Computed properties of K2Ge2Se5 (C2/c)

K2Ge2Se5 was built from K2Sn2Se5 (C2/c) by replacing Sn by Ge.

Structure relaxed by LDA in the program VASP. Relaxed separately: the machine-learned potential PET-OMat-S.

Computing times, on virtual CPUs of a shared server
Method | k-points | Work | Runs | Total CPU time
LDA (VASP) | 5×5×3 | 4 cells of 18 atoms, relaxed | 55 | 11 h
PET-OMat-S | n/a | 4 cells of 18 atoms, relaxed, some with phonons | 125 | 0.5 min
This crystal was computed as one of a series. A total includes any relaxation, mostly from another method's geometry, and further runs for band edges, spin states, other properties or references, whose cells and meshes can differ.

Property | Method and value
Band gap (eV) | LDA gives 1.16
Formation energy (eV/atom) | LDA gives −0.648, PET-OMat-S gives −0.680
Volume per atom (Å³) | LDA gives 26.72, PET-OMat-S gives 35.44
Harmonic-mean electron mass (m_e) | LDA gives 0.360

In LDA the gap is nearly direct; the valence edge is mainly Se p; the conduction edge is mainly Se p and Ge s.

A sample of this composition has been made, with a cell that fits P21/m (Eisenmann et al., 1993).

At 0 K, PET-OMat-S finds it unstable against strain.

The crystal is monoclinic (C2/c). Its primitive cell in extended XYZ format, in Å:
18
Lattice="5.4316 -4.2622 0.0886 5.4316 4.2622 0.0886 -3.3743 0 10.331" pbc="T T T"
K 6.963 -1.571 3.552
K 2.213 -1.571 1.791
K 0.526 1.571 6.956
K 5.276 1.571 8.718
Se 2.901 -1.939 7.837
Se 4.588 1.939 2.671
Se 5.666 0.364 5.73
Se 3.638 2.926 6.356
Se 0.136 0.364 9.944
Se 1.823 -0.364 4.778
Se 7.353 -0.364 0.564
Se 3.85 -2.926 4.152
Se 5.326 -2.926 1.19
Se 2.163 2.926 9.318
Ge 9.574 -0.769 0.962
Ge 7.887 0.769 6.127
Ge -2.085 0.769 9.547
Ge -0.398 -0.769 4.381